AlLaSn (I4/mmm)

This crystal was built from MgLaSn (I4/mmm) by replacing Mg by Al.

Our DFT code relaxed the cell in r2SCAN, with our DFT code's soft PAW datasets, plane waves to 500 eV, Gaussian smearing of 0.1 eV. A copy was also relaxed with PBEsol (our DFT code).

Computing times, on virtual CPUs of a shared AMD EPYC server
Method | k-points | One run
r2SCAN (our DFT code) | 8×8×8 | 47 s on 1 CPU
PBEsol (our DFT code) | 8×8×8 | 38 s on 1 CPU
MS-PBEl (VASP) | 8×8×8 | not given
SCAN (VASP) | 8×8×8 | not given
HSE06 (our DFT code) | 7×7×7 | 43 s on 6 CPUs
HISS (our DFT code) | 7×7×7 | 42 s on 6 CPUs
One run is the wall time to compute the 6-atom cell from scratch, at fixed geometry with those k-points, plus any analysis of its bands, orbitals and charges, which differs between methods.

The plasma energy is the unscreened one, from the bands' slopes on the Fermi surface, which was sampled on a fine grid of its own, and not on the k-mesh. It is not the plasmon's energy, which is shifted by transitions between bands. Among metals that have been measured, Drude fits to optical data mostly come within 10% of such values for simple and noble metals. They are up to about 40% lower for transition metals and their compounds, and lower still for strongly correlated ones. The mean over directions is a root mean square. The resistivity is only the part that phonons cause in a perfect, ordered crystal, by the Boltzmann equation with harmonic phonons and no thermal expansion. In tests, half of 74 compounds measured 1.1 to 2 times r2SCAN's value, or 1.2 to 2.1 times PBEsol's, in part from their defects. A quarter measured more, carbides often several times as much, and a few about a third less than was computed. The mean over directions is the inverse of the mean conductivity, and is near a polycrystal's value.

The crystal is tetragonal (I4/mmm). Its primitive cell in fractional coordinates:
a, b, c = 4.554, 4.554, 8.401 Å; α, β, γ = 105.73°, 74.27°, 90°
Al 0.5 0 0
Al 0 0.5 0
Sn 0.3691 0.6309 0.2619
Sn 0.6309 0.3691 0.7381
La 0.1516 0.8484 0.6969
La 0.8484 0.1516 0.3031

Method | Formation energy (eV/atom) | Volume per atom (Å³) | Resistivity from phonons at 300 K (mean over directions), in μΩ cm | Drude plasma energy (mean over directions), in eV
r2SCAN | −0.607 | 26.82 | n/a | 3.44
PBEsol | −0.593 | 25.89 | 46.8 | 3.50

It has no band gap in r2SCAN, and the states at the Fermi level are mainly La d and Sn p. It has none in HSE06 or HISS either.

At 0 K, PBEsol finds no imaginary vibration in a supercell of 162 atoms.